Relaxed structures: Al3InN4

In Al3InN4, one In atom in 4 was replaced by Zn, Ga or Cd. All runs used one cell of 32 atoms, in which the atoms and the lattice relaxed.

Zn substituting for In in Al3InN4 (P-43m), 1 in 4, spin-polarized, relaxed in PBE (VASP):
{"group": "I-43m", "cell": {"a": 9.068}, "sites": [["Al", "24g", 0.0013, 0.2478, 0.7522], ["In", "6b", 0, 0, 0.5], ["N", "8c", 0.1297, 0.1297, 0.1297], ["N", "24g", 0.134, 0.3639, 0.3639], ["Zn", "2a", 0, 0, 0]]}

Ga substituting for In in Al3InN4 (P-43m), 1 in 4, relaxed in PBE (VASP):
{"group": "I-43m", "cell": {"a": 9.055}, "sites": [["Al", "24g", 0.0011, 0.2479, 0.7521], ["Ga", "2a", 0, 0, 0], ["In", "6b", 0, 0, 0.5], ["N", "8c", 0.1258, 0.1258, 0.1258], ["N", "24g", 0.1341, 0.3636, 0.3636]]}

Cd substituting for In in Al3InN4 (P-43m), 1 in 4, spin-polarized, relaxed in PBE (VASP):
{"group": "I-43m", "cell": {"a": 9.125}, "sites": [["Al", "24g", 0.0005, 0.2498, 0.7502], ["Cd", "2a", 0, 0, 0], ["In", "6b", 0, 0, 0.5], ["N", "8c", 0.1387, 0.1387, 0.1387], ["N", "24g", 0.1346, 0.3653, 0.3653]]}
